Relaxed structures: Mg4VO5

Films of Mg4VO5 with (001) faces were cut to different thicknesses. Each has the bulk's composition, and bare surfaces. The in-plane lattice was held at the bulk's, and all atoms relaxed.

Mg4VO5 (I4/m), spin-polarized, not the ground state, relaxed in PBEsol:
{"group": "I4/m", "cell": {"a": 6.677, "c": 4.239}, "sites": [["Mg", "8h", 0.1013, 0.7001, 0.5], ["O", "2b", 0, 0, 0.5], ["O", "8h", 0.1022, 0.6961, 0], ["V", "2a", 0, 0, 0]]}

Mg4VO5 (I4/m), spin-polarized, not the ground state, relaxed in r2SCAN+D3(BJ)-ATM:
{"group": "I4/m", "cell": {"a": 6.662, "c": 4.232}, "sites": [["Mg", "8h", 0.1013, 0.6997, 0.5], ["O", "2b", 0, 0, 0.5], ["O", "8h", 0.1032, 0.6947, 0], ["V", "2a", 0, 0, 0]]}

The (001) surface of Mg4VO5 (I4/m), 4.2 Å film, spin-polarized, not the ground state, relaxed in HSE06:
20
Lattice="6.6772 0 0 0 6.6772 0 0 0 15.1196" pbc="T T F"
O 0 0 6.509
O 4.03 1.297 6.479
O 1.297 2.648 6.479
V 3.339 3.339 6.482
O 5.38 4.03 6.479
O 2.648 5.38 6.479
Mg 2 0.671 6.554
Mg 6.006 2 6.554
Mg 0.671 4.677 6.554
Mg 4.677 6.006 6.554
V 0 0 8.638
O 2.041 0.691 8.64
Mg 4.009 1.338 8.565
O 5.986 2.041 8.64
Mg 1.338 2.668 8.565
O 3.339 3.339 8.611
Mg 5.339 4.009 8.565
O 0.691 4.636 8.64
Mg 2.668 5.339 8.565
O 4.636 5.986 8.64

The (001) surface of Mg4VO5 (I4/m), 4.2 Å film, spin-polarized, not the ground state, relaxed in PBEsol:
20
Lattice="6.6766 0 0 0 6.6766 0 0 0 15.1196" pbc="T T F"
O 0 0 6.516
Mg 2.006 0.675 6.536
O 4.015 1.32 6.486
Mg 6.001 2.006 6.536
O 1.32 2.662 6.486
V 3.338 3.338 6.512
O 5.356 4.015 6.486
Mg 0.675 4.67 6.536
O 2.662 5.356 6.486
Mg 4.67 6.001 6.536
V 0 0 8.608
O 2.018 0.676 8.634
Mg 4.014 1.332 8.584
O 6 2.018 8.634
Mg 1.332 2.663 8.584
O 3.338 3.338 8.604
Mg 5.345 4.014 8.584
O 0.676 4.659 8.634
Mg 2.663 5.345 8.584
O 4.659 6 8.634

The (001) surface of Mg4VO5 (I4/m), 4.2 Å film, spin-polarized, not the ground state, relaxed in r2SCAN:
20
Lattice="6.6819 0 0 0 6.6819 0 0 0 15.1196" pbc="T T F"
O 0 0 6.513
Mg 2.003 0.674 6.549
O 4.033 1.297 6.482
Mg 6.008 2.003 6.549
O 1.297 2.649 6.482
V 3.341 3.341 6.481
O 5.385 4.033 6.482
Mg 0.674 4.679 6.549
O 2.649 5.385 6.482
Mg 4.679 6.008 6.549
V 0 0 8.639
O 2.044 0.692 8.637
Mg 4.015 1.338 8.571
O 5.99 2.044 8.637
Mg 1.338 2.667 8.571
O 3.341 3.341 8.607
Mg 5.344 4.015 8.571
O 0.692 4.638 8.637
Mg 2.667 5.344 8.571
O 4.638 5.99 8.637

The (001) surface of Mg4VO5 (I4/m), 4.2 Å film, spin-polarized, not the ground state, relaxed in r2SCAN+D3(BJ)-ATM:
20
Lattice="6.6616 0 0 0 6.6616 0 0 0 15.1196" pbc="T T F"
O 0 0 6.512
Mg 1.997 0.673 6.549
O 4.02 1.293 6.482
Mg 5.989 1.997 6.549
O 1.293 2.641 6.482
V 3.331 3.331 6.481
O 5.369 4.02 6.482
Mg 0.673 4.664 6.549
O 2.641 5.369 6.482
Mg 4.664 5.989 6.549
V 0 0 8.638
O 2.038 0.689 8.638
Mg 4.003 1.334 8.571
O 5.972 2.038 8.638
Mg 1.334 2.658 8.571
O 3.331 3.331 8.607
Mg 5.328 4.003 8.571
O 0.689 4.624 8.638
Mg 2.658 5.328 8.571
O 4.624 5.972 8.638

The (001) surface of Mg4VO5 (I4/m), 6.4 Å film, spin-polarized, not the ground state, relaxed in HSE06:
30
Lattice="6.6772 0 0 0 6.6772 0 0 0 17.2391" pbc="T T F"
O 0 0 6.454
Mg 1.999 0.671 6.546
O 4.024 1.3 6.501
Mg 6.006 1.999 6.546
O 1.3 2.653 6.501
V 3.339 3.339 6.488
O 5.377 4.024 6.501
Mg 0.671 4.678 6.546
O 2.653 5.377 6.501
Mg 4.678 6.006 6.546
V 0 0 8.62
O 2.031 0.688 8.62
Mg 4.01 1.335 8.62
O 5.989 2.031 8.62
Mg 1.335 2.667 8.62
O 3.339 3.339 8.62
Mg 5.343 4.01 8.62
O 0.688 4.646 8.62
Mg 2.667 5.343 8.62
O 4.646 5.989 8.62
Mg 1.999 0.671 10.693
O 4.024 1.3 10.738
Mg 6.006 1.999 10.693
O 1.3 2.653 10.738
O 5.377 4.024 10.738
Mg 0.671 4.678 10.693
O 2.653 5.377 10.738
Mg 4.678 6.006 10.693
O 0 0 10.785
V 3.339 3.339 10.751

The (001) surface of Mg4VO5 (I4/m), 6.4 Å film, spin-polarized, not the ground state, relaxed in PBEsol:
30
Lattice="6.6766 0 0 0 6.6766 0 0 0 17.2391" pbc="T T F"
O 0 0 6.471
Mg 2.002 0.677 6.527
O 4.009 1.321 6.513
Mg 6 2.002 6.527
O 1.321 2.668 6.513
V 3.338 3.338 6.466
O 5.356 4.009 6.513
Mg 0.677 4.674 6.527
O 2.668 5.356 6.513
Mg 4.674 6 6.527
V 0 0 8.62
O 2.006 0.673 8.62
Mg 4.006 1.339 8.62
O 6.003 2.006 8.62
Mg 1.339 2.671 8.62
O 3.338 3.338 8.62
Mg 5.338 4.006 8.62
O 0.673 4.67 8.62
Mg 2.671 5.338 8.62
O 4.67 6.003 8.62
Mg 2.002 0.677 10.712
O 4.009 1.321 10.726
Mg 6 2.002 10.712
O 1.321 2.668 10.726
O 5.356 4.009 10.726
Mg 0.677 4.674 10.712
O 2.668 5.356 10.726
Mg 4.674 6 10.712
O 0 0 10.768
V 3.338 3.338 10.774

The (001) surface of Mg4VO5 (I4/m), 6.4 Å film, spin-polarized, not the ground state, relaxed in r2SCAN:
30
Lattice="6.6819 0 0 0 6.6819 0 0 0 17.2391" pbc="T T F"
O 0 0 6.453
Mg 2.001 0.674 6.541
O 4.027 1.299 6.504
Mg 6.008 2.001 6.541
O 1.299 2.655 6.504
V 3.341 3.341 6.487
O 5.382 4.027 6.504
Mg 0.674 4.681 6.541
O 2.655 5.382 6.504
Mg 4.681 6.008 6.541
V 0 0 8.62
O 2.033 0.69 8.62
Mg 4.014 1.333 8.62
O 5.992 2.033 8.62
Mg 1.333 2.668 8.62
O 3.341 3.341 8.62
Mg 5.349 4.014 8.62
O 0.69 4.649 8.62
Mg 2.668 5.349 8.62
O 4.649 5.992 8.62
Mg 2.001 0.674 10.698
O 4.027 1.299 10.735
Mg 6.008 2.001 10.698
O 1.299 2.655 10.735
O 5.382 4.027 10.735
Mg 0.674 4.681 10.698
O 2.655 5.382 10.735
Mg 4.681 6.008 10.698
O 0 0 10.786
V 3.341 3.341 10.752

The (001) surface of Mg4VO5 (I4/m), 6.4 Å film, spin-polarized, not the ground state, relaxed in r2SCAN+D3(BJ)-ATM:
30
Lattice="6.6616 0 0 0 6.6616 0 0 0 17.2391" pbc="T T F"
O 0 0 6.455
Mg 1.995 0.672 6.544
O 4.014 1.295 6.506
Mg 5.989 1.995 6.544
O 1.295 2.647 6.506
V 3.331 3.331 6.488
O 5.367 4.014 6.506
Mg 0.672 4.667 6.544
O 2.647 5.367 6.506
Mg 4.667 5.989 6.544
V 0 0 8.62
O 2.028 0.688 8.62
Mg 4.002 1.33 8.62
O 5.974 2.028 8.62
Mg 1.33 2.66 8.62
O 3.331 3.331 8.62
Mg 5.332 4.002 8.62
O 0.688 4.634 8.62
Mg 2.66 5.332 8.62
O 4.634 5.974 8.62
Mg 1.995 0.672 10.695
O 4.014 1.295 10.734
Mg 5.989 1.995 10.695
O 1.295 2.647 10.734
O 5.367 4.014 10.734
Mg 0.672 4.667 10.695
O 2.647 5.367 10.734
Mg 4.667 5.989 10.695
O 0 0 10.784
V 3.331 3.331 10.751

The (001) surface of Mg4VO5 (I4/m), 8.5 Å film, spin-polarized, not the ground state, relaxed in HSE06:
40
Lattice="6.6772 0 0 0 6.6772 0 0 0 19.3587" pbc="T T F"
O 0 0 6.46
O 4.026 1.297 6.502
O 1.297 2.651 6.502
V 3.339 3.339 6.477
O 5.38 4.026 6.502
O 2.651 5.38 6.502
Mg 2 0.672 6.551
Mg 6.005 2 6.551
Mg 0.672 4.677 6.551
Mg 4.677 6.005 6.551
V 0 0 8.615
O 2.031 0.687 8.634
Mg 4.011 1.335 8.616
O 5.99 2.031 8.634
Mg 1.335 2.667 8.616
O 3.339 3.339 8.589
Mg 5.342 4.011 8.616
O 0.687 4.646 8.634
Mg 2.667 5.342 8.616
O 4.646 5.99 8.634
Mg 2.003 0.672 10.743
O 4.026 1.307 10.724
Mg 6.005 2.003 10.743
O 1.307 2.652 10.724
V 3.339 3.339 10.744
O 5.37 4.026 10.724
Mg 0.672 4.674 10.743
O 2.652 5.37 10.724
Mg 4.674 6.005 10.743
O 0 0 10.77
Mg 4.01 1.339 12.807
Mg 1.339 2.667 12.807
Mg 5.339 4.01 12.807
Mg 2.667 5.339 12.807
V 0 0 12.882
O 2.042 0.687 12.857
O 5.99 2.042 12.857
O 3.339 3.339 12.899
O 0.687 4.636 12.857
O 4.636 5.99 12.857

The (001) surface of Mg4VO5 (I4/m), 8.5 Å film, spin-polarized, not the ground state, relaxed in PBEsol:
40
Lattice="6.6766 0 0 0 6.6766 0 0 0 19.3587" pbc="T T F"
O 0 0 6.486
Mg 2.004 0.678 6.536
O 4.017 1.31 6.508
Mg 5.999 2.004 6.536
O 1.31 2.66 6.508
V 3.338 3.338 6.505
O 5.367 4.017 6.508
Mg 0.678 4.673 6.536
O 2.66 5.367 6.508
Mg 4.673 5.999 6.536
V 0 0 8.61
O 2.019 0.678 8.635
Mg 4.014 1.334 8.616
O 5.998 2.019 8.635
Mg 1.334 2.663 8.616
O 3.338 3.338 8.596
Mg 5.343 4.014 8.616
O 0.678 4.658 8.635
Mg 2.663 5.343 8.616
O 4.658 5.998 8.635
Mg 2.005 0.675 10.743
O 4.017 1.32 10.723
Mg 6.001 2.005 10.743
O 1.32 2.66 10.723
V 3.338 3.338 10.749
O 5.357 4.017 10.723
Mg 0.675 4.672 10.743
O 2.66 5.357 10.723
Mg 4.672 6.001 10.743
O 0 0 10.762
Mg 4.016 1.334 12.823
Mg 1.334 2.661 12.823
Mg 5.342 4.016 12.823
Mg 2.661 5.342 12.823
V 0 0 12.854
O 2.029 0.679 12.851
O 5.998 2.029 12.851
O 3.338 3.338 12.873
O 0.679 4.648 12.851
O 4.648 5.998 12.851

The (001) surface of Mg4VO5 (I4/m), 8.5 Å film, spin-polarized, not the ground state, relaxed in r2SCAN:
40
Lattice="6.6819 0 0 0 6.6819 0 0 0 19.3587" pbc="T T F"
O 0 0 6.46
Mg 2.002 0.675 6.546
O 4.029 1.297 6.505
Mg 6.007 2.002 6.546
O 1.297 2.653 6.505
V 3.341 3.341 6.472
O 5.385 4.029 6.505
Mg 0.675 4.68 6.546
O 2.653 5.385 6.505
Mg 4.68 6.007 6.546
V 0 0 8.613
O 2.034 0.688 8.634
Mg 4.015 1.336 8.616
O 5.994 2.034 8.634
Mg 1.336 2.667 8.616
O 3.341 3.341 8.585
Mg 5.346 4.015 8.616
O 0.688 4.648 8.634
Mg 2.667 5.346 8.616
O 4.648 5.994 8.634
Mg 2.005 0.674 10.742
O 4.029 1.307 10.725
Mg 6.008 2.005 10.742
O 1.307 2.653 10.725
V 3.341 3.341 10.746
O 5.375 4.029 10.725
Mg 0.674 4.677 10.742
O 2.653 5.375 10.725
Mg 4.677 6.008 10.742
O 0 0 10.774
Mg 4.016 1.339 12.813
Mg 1.339 2.666 12.813
Mg 5.343 4.016 12.813
Mg 2.666 5.343 12.813
V 0 0 12.887
O 2.044 0.688 12.854
O 5.994 2.044 12.854
O 3.341 3.341 12.899
O 0.688 4.638 12.854
O 4.638 5.994 12.854

The (001) surface of Mg4VO5 (I4/m), 8.5 Å film, spin-polarized, not the ground state, relaxed in r2SCAN+D3(BJ)-ATM:
40
Lattice="6.6616 0 0 0 6.6616 0 0 0 19.3587" pbc="T T F"
O 0 0 6.464
O 4.016 1.292 6.509
O 1.292 2.645 6.509
V 3.331 3.331 6.477
O 5.369 4.016 6.509
O 2.645 5.369 6.509
Mg 1.996 0.673 6.551
Mg 5.988 1.996 6.551
Mg 0.673 4.666 6.551
Mg 4.666 5.988 6.551
V 0 0 8.616
O 2.028 0.686 8.636
Mg 4.003 1.332 8.619
O 5.976 2.028 8.636
Mg 1.332 2.659 8.619
O 3.331 3.331 8.587
Mg 5.33 4.003 8.619
O 0.686 4.633 8.636
Mg 2.659 5.33 8.619
O 4.633 5.976 8.636
Mg 1.999 0.672 10.739
O 4.017 1.302 10.722
Mg 5.99 1.999 10.739
O 1.302 2.645 10.722
V 3.331 3.331 10.743
O 5.359 4.017 10.722
Mg 0.672 4.663 10.739
O 2.645 5.359 10.722
Mg 4.663 5.99 10.739
O 0 0 10.771
O 2.039 0.686 12.849
Mg 4.004 1.335 12.808
O 5.976 2.039 12.849
Mg 1.335 2.658 12.808
Mg 5.327 4.004 12.808
O 0.686 4.623 12.849
Mg 2.658 5.327 12.808
O 4.623 5.976 12.849
V 0 0 12.881
O 3.331 3.331 12.895
